Relaxed structures: Pt5AlSi

In Pt5AlSi, every Si atom was replaced by Ga, Ge or Sn. Each began in the structure of Pt5AlSi, and the atoms and the lattice relaxed within its symmetry.

Pt5AlSi (P4/mmm), relaxed in LDA (GPAW):
{"group": "P4/mmm", "cell": {"a": 3.869, "c": 6.837}, "sites": [["Al", "1c", 0.5, 0.5, 0], ["Pt", "1a", 0, 0, 0], ["Pt", "4i", 0, 0.5, 0.2852], ["Si", "1b", 0, 0, 0.5]]}

Pt5AlSi (P4/mmm), relaxed in MS-PBEl (VASP):
{"group": "P4/mmm", "cell": {"a": 3.887, "c": 6.874}, "sites": [["Al", "1c", 0.5, 0.5, 0], ["Pt", "1a", 0, 0, 0], ["Pt", "4i", 0, 0.5, 0.2852], ["Si", "1b", 0, 0, 0.5]]}

Pt5AlSi (P4/mmm), relaxed in optB88-vdW (CP2K):
{"group": "P4/mmm", "cell": {"a": 3.949, "c": 6.997}, "sites": [["Al", "1c", 0.5, 0.5, 0], ["Pt", "1a", 0, 0, 0], ["Pt", "4i", 0, 0.5, 0.2853], ["Si", "1b", 0, 0, 0.5]]}

Pt5AlGa (P4/mmm), unstable to distortion according to a learned potential, relaxed in PBEsol (our DFT code):
{"group": "P4/mmm", "cell": {"a": 3.9, "c": 7.089}, "sites": [["Al", "1c", 0.5, 0.5, 0], ["Ga", "1b", 0, 0, 0.5], ["Pt", "1a", 0, 0, 0], ["Pt", "4i", 0, 0.5, 0.2702]]}

Pt5AlGa (P4/mmm), unstable to distortion according to a learned potential, relaxed in LDA (GPAW):
{"group": "P4/mmm", "cell": {"a": 3.875, "c": 7.039}, "sites": [["Al", "1c", 0.5, 0.5, 0], ["Ga", "1b", 0, 0, 0.5], ["Pt", "1a", 0, 0, 0], ["Pt", "4i", 0, 0.5, 0.2694]]}

Pt5AlGa (P4/mmm), unstable to distortion according to a learned potential, relaxed in r2SCAN+SOC (our DFT code):
{"group": "P4/mmm", "cell": {"a": 3.91, "c": 7.127}, "sites": [["Al", "1c", 0.5, 0.5, 0], ["Ga", "1b", 0, 0, 0.5], ["Pt", "1a", 0, 0, 0], ["Pt", "4i", 0, 0.5, 0.2699]]}

Pt5AlGa (P4/mmm), unstable to distortion according to a learned potential, relaxed in MS-PBEl (VASP):
{"group": "P4/mmm", "cell": {"a": 3.89, "c": 7.103}, "sites": [["Al", "1c", 0.5, 0.5, 0], ["Ga", "1b", 0, 0, 0.5], ["Pt", "1a", 0, 0, 0], ["Pt", "4i", 0, 0.5, 0.2684]]}

Pt5AlGa (P4/mmm), unstable to distortion according to a learned potential, relaxed in HSE06 (our DFT code):
{"group": "P4/mmm", "cell": {"a": 3.907, "c": 7.118}, "sites": [["Al", "1c", 0.5, 0.5, 0], ["Ga", "1b", 0, 0, 0.5], ["Pt", "1a", 0, 0, 0], ["Pt", "4i", 0, 0.5, 0.2705]]}

Pt5AlGa (P4/mmm), unstable to distortion according to a learned potential, relaxed in optB88-vdW (CP2K):
{"group": "P4/mmm", "cell": {"a": 3.959, "c": 7.232}, "sites": [["Al", "1c", 0.5, 0.5, 0], ["Ga", "1b", 0, 0, 0.5], ["Pt", "1a", 0, 0, 0], ["Pt", "4i", 0, 0.5, 0.2685]]}

Pt5AlGe (P4/mmm), unstable to distortion according to a learned potential, relaxed in MS-PBEl (VASP):
{"group": "P4/mmm", "cell": {"a": 3.902, "c": 7.023}, "sites": [["Al", "1c", 0.5, 0.5, 0], ["Ge", "1b", 0, 0, 0.5], ["Pt", "1a", 0, 0, 0], ["Pt", "4i", 0, 0.5, 0.2735]]}

Pt5AlGe (P4/mmm), unstable to distortion according to a learned potential, relaxed in optB88-vdW (CP2K):
{"group": "P4/mmm", "cell": {"a": 3.973, "c": 7.17}, "sites": [["Al", "1c", 0.5, 0.5, 0], ["Ge", "1b", 0, 0, 0.5], ["Pt", "1a", 0, 0, 0], ["Pt", "4i", 0, 0.5, 0.2713]]}

Pt5AlSn (P4/mmm), relaxed in PBEsol (our DFT code):
{"group": "P4/mmm", "cell": {"a": 3.907, "c": 7.567}, "sites": [["Al", "1c", 0.5, 0.5, 0], ["Pt", "1a", 0, 0, 0], ["Pt", "4i", 0, 0.5, 0.2502], ["Sn", "1b", 0, 0, 0.5]]}

Pt5AlSn (P4/mmm), relaxed in LDA (GPAW):
{"group": "P4/mmm", "cell": {"a": 3.88, "c": 7.495}, "sites": [["Al", "1c", 0.5, 0.5, 0], ["Pt", "1a", 0, 0, 0], ["Pt", "4i", 0, 0.5, 0.2509], ["Sn", "1b", 0, 0, 0.5]]}

Pt5AlSn (P4/mmm), relaxed in r2SCAN+SOC (our DFT code):
{"group": "P4/mmm", "cell": {"a": 3.921, "c": 7.593}, "sites": [["Al", "1c", 0.5, 0.5, 0], ["Pt", "1a", 0, 0, 0], ["Pt", "4i", 0, 0.5, 0.2502], ["Sn", "1b", 0, 0, 0.5]]}

Pt5AlSn (P4/mmm), relaxed in MS-PBEl (VASP):
{"group": "P4/mmm", "cell": {"a": 3.899, "c": 7.574}, "sites": [["Al", "1c", 0.5, 0.5, 0], ["Pt", "1a", 0, 0, 0], ["Pt", "4i", 0, 0.5, 0.2493], ["Sn", "1b", 0, 0, 0.5]]}

Pt5AlSn (P4/mmm), relaxed in HSE06 (our DFT code):
{"group": "P4/mmm", "cell": {"a": 3.929, "c": 7.525}, "sites": [["Al", "1c", 0.5, 0.5, 0], ["Pt", "1a", 0, 0, 0], ["Pt", "4i", 0, 0.5, 0.2518], ["Sn", "1b", 0, 0, 0.5]]}

Pt5AlSn (P4/mmm), relaxed in optB88-vdW (CP2K):
{"group": "P4/mmm", "cell": {"a": 3.972, "c": 7.755}, "sites": [["Al", "1c", 0.5, 0.5, 0], ["Pt", "1a", 0, 0, 0], ["Pt", "4i", 0, 0.5, 0.2465], ["Sn", "1b", 0, 0, 0.5]]}
